Relaxed structures: PtGa2

Films of PtGa2 with (110) faces were cut to different thicknesses. Each has the bulk's composition, and bare surfaces. The in-plane lattice was held at the bulk's, and all atoms relaxed.

The (110) surface of PtGa2 (Fm-3m), 4.2 Å film, relaxed in PBEsol (GPAW):
6
Lattice="4.1931 0 0 0 5.93 0 0 0 15.0931" pbc="T T F"
Ga 0 1.504 6.465
Ga 0 4.426 6.465
Pt 2.097 2.965 6.576
Pt 0 0 8.517
Ga 2.097 1.461 8.628
Ga 2.097 4.469 8.628

The (110) surface of PtGa2 (Fm-3m), 6.3 Å film, relaxed in PBEsol (GPAW):
9
Lattice="4.1931 0 0 0 5.93 0 0 0 17.1863" pbc="T T F"
Ga 0 1.507 6.493
Ga 0 4.423 6.493
Pt 2.097 2.965 6.555
Pt 0 0 8.593
Ga 2.097 1.481 8.593
Ga 2.097 4.449 8.593
Pt 2.097 2.965 10.632
Ga 0 1.507 10.693
Ga 0 4.423 10.693

The (110) surface of PtGa2 (Fm-3m), 8.4 Å film, relaxed in PBEsol (GPAW):
12
Lattice="4.1931 0 0 0 5.93 0 0 0 19.2794" pbc="T T F"
Ga 0 1.551 6.534
Ga 0 4.379 6.534
Pt 2.097 2.965 6.584
Pt 0 0 8.554
Ga 2.097 1.478 8.623
Ga 2.097 4.452 8.623
Ga 0 1.487 10.657
Pt 2.097 2.965 10.725
Ga 0 4.443 10.657
Pt 0 0 12.695
Ga 2.097 1.414 12.745
Ga 2.097 4.516 12.745

The (110) surface of PtGa2 (Fm-3m), 10.5 Å film, relaxed in PBEsol (GPAW):
15
Lattice="4.1931 0 0 0 5.93 0 0 0 21.3725" pbc="T T F"
Ga 0 1.537 6.539
Ga 0 4.393 6.539
Pt 2.097 2.965 6.55
Pt 0 0 8.591
Ga 2.097 1.479 8.599
Ga 2.097 4.451 8.599
Ga 0 1.474 10.686
Pt 2.097 2.965 10.686
Ga 0 4.455 10.686
Pt 0 0 12.781
Ga 2.097 1.479 12.774
Ga 2.097 4.451 12.774
Ga 0 1.537 14.833
Pt 2.097 2.965 14.822
Ga 0 4.393 14.833
